Relaxed structures: W2SSe3

Sheets with different numbers of (100) layers were taken from layered W2SSe3, stacked as in the bulk. Indices refer to the conventional cell of the ordered crystal (C2/m). On the hexagonal axes of the simpler crystal in which S and Se aren't told apart, (100) is of the type {0001}. Each sheet stands free in vacuum, and its atoms and in-plane lattice relaxed.

W2SSe3 (C2/m), relaxed in r2SCAN+D3(BJ) (VASP):
{"group": "C2/m", "cell": {"a": 26.437, "b": 3.266, "c": 5.652, "beta": 101.85}, "sites": [["S", "4i", 0.0643, 0.5, 0.2379], ["Se", "4i", 0.0579, 0, 0.7322], ["Se", "4i", 0.1872, 0, 0.8557], ["Se", "4i", 0.1885, 0.5, 0.3579], ["W", "4i", 0.1228, 0, 0.4578], ["W", "4i", 0.1228, 0.5, 0.964]]}

A sheet of W2SSe3 (C2/m), 1 layer, relaxed in r2SCAN+D3(BJ) (VASP):
6
Lattice="5.6579 0 0 0 3.2693 0 0 0 16.4184" pbc="T T F"
Se 3.827 0 6.519
S 1.002 1.635 6.689
W 1.926 0 8.203
W 4.79 1.635 8.199
Se 3.828 0 9.867
Se 1.002 1.635 9.903

A sheet of W2SSe3 (C2/m), 2 layers, relaxed in r2SCAN+D3(BJ) (VASP):
12
Lattice="5.6548 0 0 0 3.2676 0 0 0 22.8366" pbc="T T F"
Se 3.825 0 6.432
S 1.001 1.634 6.602
W 1.925 0 8.116
W 4.787 1.634 8.113
Se 3.826 0 9.781
Se 1.001 1.634 9.816
Se 1.941 0 13.021
Se 4.771 1.634 13.056
W 3.81 0 14.724
W 1.017 1.634 14.72
S 1.941 0 16.235
Se 4.772 1.634 16.405
